Relaxed structures: NaMoO3

In NaMoO3, a fraction x of the Na atoms was replaced by Li. Every composition used one cell of 10 atoms with 2 of these sites, and the atoms and the lattice relaxed.

LiMoO3 (R-3c), unstable to distortion according to a learned potential, relaxed in PBEsol (VASP):
{"group": "R-3c", "cell": {"a": 5.154, "c": 13.4}, "sites": [["Li", "6a", 0, 0, 0.25], ["Mo", "6b", 0, 0, 0], ["O", "18e", 0, 0.3951, 0.25]]}
